Relaxed structures: CdAs

Films of CdAs were cut with (001) or (010) faces. Each has the bulk's composition, and bare surfaces. The in-plane lattice was held at the bulk's, and all atoms relaxed.

The (001) surface of CdAs (Pbca), 8.0 Å film, relaxed in PBEsol (Quantum ESPRESSO):
16
Lattice="5.9696 0 0 0 7.8204 0 0 0 19.2305" pbc="T T F"
As 0.72 0.38 6.67
As 2.265 4.29 6.67
Cd 0.046 2.824 7.173
Cd 2.939 6.734 7.173
As 3.763 3.386 8.419
As 5.191 7.297 8.419
Cd 2.288 1.23 8.794
Cd 0.696 5.14 8.794
Cd 5.273 1.23 10.436
Cd 3.681 5.14 10.436
As 0.779 3.386 10.812
As 2.206 7.297 10.812
Cd 3.03 2.824 12.058
Cd 5.924 6.734 12.058
As 3.704 0.38 12.56
As 5.25 4.29 12.56

The (010) surface of CdAs (Pbca), 7.8 Å film, relaxed in PBEsol (Quantum ESPRESSO):
16
Lattice="5.9696 0 0 0 8.0263 0 0 0 18.9396" pbc="T T F"
As 2.081 4.865 6.722
As 5.065 7.175 6.722
Cd 3.315 1.036 7.171
Cd 0.33 2.977 7.171
As 0.719 0.536 7.981
As 3.703 3.477 7.981
Cd 5.825 5.443 8.603
Cd 2.84 6.596 8.603
Cd 5.825 1.43 10.337
Cd 2.84 2.583 10.337
As 0.719 4.549 10.958
As 3.703 7.49 10.958
Cd 3.315 5.049 11.769
Cd 0.33 6.99 11.769
As 2.081 0.851 12.218
As 5.065 3.162 12.218
